Relaxed structures: GaP

One point defect at a time was put into GaP: P vacancy; Ga vacancy; P-on-Ga antisite. The perfect cell has 32 atoms. Its lattice was held, and the atoms relaxed.

GaP (F-43m), relaxed in LDA (VASP):
{"group": "F-43m", "cell": {"a": 5.395}, "sites": [["Ga", "4a", 0, 0, 0], ["P", "4d", 0.25, 0.25, 0.75]]}

A neutral P vacancy in GaP (F-43m), 32-atom cell, spin-polarized, relaxed in LDA (VASP):
{"group": "I-43m", "cell": {"a": 10.79}, "sites": [["Ga", "8c", 0.1141, 0.1141, 0.8859], ["Ga", "24g", 0.1255, 0.3735, 0.6265], ["P", "6b", 0, 0, 0.5], ["P", "24g", 0, 0.2469, 0.2469]]}

A neutral Ga vacancy in GaP (F-43m), 32-atom cell, spin-polarized, relaxed in LDA (VASP):
{"group": "I-43m", "cell": {"a": 10.79}, "sites": [["Ga", "6b", 0, 0, 0.5], ["Ga", "24g", 0.0017, 0.2463, 0.2463], ["P", "8c", 0.1161, 0.1161, 0.1161], ["P", "24g", 0.1255, 0.3741, 0.3741]]}

A neutral P-on-Ga antisite in GaP (F-43m), 32-atom cell, relaxed in LDA (VASP):
{"group": "I-43m", "cell": {"a": 10.79}, "sites": [["Ga", "6b", 0, 0, 0.5], ["Ga", "24g", 0.0012, 0.2506, 0.7494], ["P", "2a", 0, 0, 0], ["P", "8c", 0.1278, 0.1278, 0.1278], ["P", "24g", 0.1246, 0.3749, 0.3749]]}
